Relaxed structures: Zr4IrPt

One point defect at a time was put into Zr4IrPt: Ir vacancy; Pt interstitial. The perfect cell has 24 atoms. Its lattice was held, and the atoms relaxed.

A neutral Ir vacancy in Zr4IrPt (P4/mcc), 24-atom cell, relaxed in r2SCAN:
{"group": "I422", "cell": {"a": 9.308, "c": 11.219}, "sites": [["Ir", "2b", 0, 0, 0.5], ["Ir", "4e", 0, 0, 0.2413], ["Pt", "4c", 0, 0.5, 0], ["Pt", "4d", 0, 0.5, 0.25], ["Zr", "16k", 0.0861, 0.2468, 0.625], ["Zr", "16k", 0.0868, 0.2453, 0.1259]]}

A neutral Ir vacancy in Zr4IrPt (P4/mcc), 24-atom cell, relaxed in PBEsol:
{"group": "I422", "cell": {"a": 9.243, "c": 11.041}, "sites": [["Ir", "2b", 0, 0, 0.5], ["Ir", "4e", 0, 0, 0.2428], ["Pt", "4c", 0, 0.5, 0], ["Pt", "4d", 0, 0.5, 0.25], ["Zr", "16k", 0.0871, 0.2444, 0.1249], ["Zr", "16k", 0.0881, 0.2476, 0.6248]]}

A neutral Pt interstitial in Zr4IrPt (P4/mcc), 24-atom cell, relaxed in r2SCAN:
25
Lattice="6.5815 0 5.6094 0 6.5815 5.6094 -6.5815 0 5.6094" pbc="T T T"
Zr 2.176 1.059 2.865
Ir 0.035 0.124 4.18
Pt 0.033 3.258 4.18
Zr 4.361 0.976 5.489
Zr -2.106 1.059 5.496
Zr 1.263 1.975 5.987
Zr -1.194 4.54 5.989
Pt -3.256 3.114 6.985
Pt 3.325 3.401 6.985
Ir 0.221 6.548 6.985
Zr 5.388 1.975 7.982
Zr 2.29 0.976 8.481
Zr -1.009 2.148 8.52
Zr 1.079 4.367 8.52
Zr -2.221 5.539 8.481
Zr 4.476 5.456 8.476
Pt -3.377 3.257 9.79
Pt 3.447 3.257 9.79
Zr 1.078 2.149 11.059
Zr -1.009 4.367 11.06
Zr -4.406 5.456 11.105
Zr 2.29 5.539 11.099
Ir -0.151 6.548 12.595
Zr 1.264 4.54 13.593
Ir 0.036 6.392 15.4

A neutral Pt interstitial in Zr4IrPt (P4/mcc), 24-atom cell, relaxed in PBEsol:
25
Lattice="6.5354 0 5.5204 0 6.5354 5.5204 -6.5354 0 5.5204" pbc="T T T"
Zr 2.177 1.04 2.808
Ir 0.035 0.14 4.114
Pt 0.029 3.233 4.114
Zr -2.106 1.041 5.42
Zr 4.32 0.962 5.389
Zr 1.247 1.975 5.922
Zr -1.178 4.496 5.924
Pt -3.233 3.099 6.875
Pt 3.302 3.371 6.874
Ir 0.207 6.502 6.874
Zr 5.357 1.973 7.823
Zr 4.429 5.43 8.329
Zr 2.283 0.964 8.359
Zr -0.998 2.143 8.394
Zr 1.068 4.327 8.394
Zr -2.214 5.507 8.36
Pt -3.364 3.235 9.635
Pt 3.435 3.235 9.635
Zr 1.068 2.143 10.875
Zr -0.998 4.327 10.875
Zr -4.358 5.43 10.941
Zr 2.282 5.505 10.911
Ir -0.136 6.502 12.395
Zr 1.246 4.495 13.349
Ir 0.035 6.329 15.155
